V2S3Se (P3m1)

This crystal was built from Sn2S3Se (P3m1; itself made from SnS2 by substitution) by replacing Sn by V.

Structure relaxed by PBE+D3(BJ) in the program VASP.

Computing times, on virtual CPUs of a shared server
Method | k-points | One run
PBE+D3(BJ) (VASP) | 10×10×2 | 6.3 min on 6 CPUs
One run is the wall time to compute the 12-atom cell from scratch, at fixed geometry with those k-points, plus any analysis of its bands, orbitals and charges, which differs between methods.

The density of states is a broadened average over interpolated bands, and can be 20% or more from the value at the Fermi level itself. The orbitals' densities at the program's own Fermi level add up to more than the PBE+D3(BJ) density of states. Two such values in three are over 10% too low, and some by half. The formation energy's elemental references include the S8 molecule. The spins were started parallel, and another order may lie lower.

The crystal is trigonal (P3m1). Its primitive cell in extended XYZ format, in Å:
12
Lattice="-1.585 2.7452 0 -1.585 -2.7452 0 0 0 23.307" pbc="T T T"
S -1.585 -0.915 8.814
S -1.585 0.915 2.858
S 0 0 23.248
S -1.585 -0.915 20.46
S 0 0 11.571
S 0 0 17.544
Se 0 0 5.731
Se -1.585 0.915 14.654
V -1.585 0.915 7.389
V -1.585 -0.915 1.401
V -1.585 0.915 19.002
V -1.585 -0.915 12.998

Property | PBE+D3(BJ)
Formation energy (eV/atom) | −0.903
Spin moment per atom (μB) | 0.04
Volume per atom (Å³) | 16.90
Density of states within 0.4 eV of E_F (states/eV per atom) | 0.60

It has no band gap in PBE+D3(BJ), and the states at the Fermi level are mainly V d. PBE+D3(BJ) in the program GPAW has no result, as it didn't converge within the allowed steps.